Computed properties of HfW2N3 (P-3m1)

This crystal was modelled from TiNb2N3 (P-3m1; itself made from NbN by substitution) by replacing Ti by Hf, then replacing Nb by W.

How was it computed?
GPAW relaxed the cell in PBEsol, with GPAW's PBE PAW data sets, plane waves to 850 eV, Gaussian smearing of 0.1 eV.

Computing times, on virtual CPUs of a shared server
Method | k-points | One run
PBEsol (GPAW) | 14×14×5 | 4.3 min on 2 CPUs
r2SCAN (VASP) | 14×14×5 | not given
One run is the wall time to compute the 6-atom cell from scratch, at fixed geometry with those k-points, plus any analysis of its bands, orbitals and charges, which differs between methods.

A machine-learned potential finds that this structure, once disturbed, distorts and gains at least 313 meV per atom. The density of states is a broadened average over interpolated bands, and can be 20% or more from the value at the Fermi level itself.

Where are the atoms?
data_HfW2N3
_symmetry_space_group_name_H-M 'P-3m1'
_symmetry_Int_Tables_number 164
_cell_length_a 3.069
_cell_length_b 3.069
_cell_length_c 7.674
_cell_angle_alpha 90
_cell_angle_beta 90
_cell_angle_gamma 120
loop_
_atom_site_label
_atom_site_fract_x
_atom_site_fract_y
_atom_site_fract_z
N1 0.6667 0.3333 0.1701
N2 0 0 0.5
Hf1 0 0 0
W1 0.3333 0.6667 0.3249

What does the calculation predict?
Property | PBEsol
Formation energy (eV/atom) | −0.613
Volume per atom (Å³) | 10.43
Density of states at E_F (states/eV per atom) | 0.39

It has no band gap in PBEsol, and the states at the Fermi level are mainly W d. Local-orbital PBEsol in the program SIESTA disagrees on the formation energy, giving −0.862 eV/atom. The machine-learned potential PET-MAD-S 1.6 has no result, as it relaxes the crystal to another structure.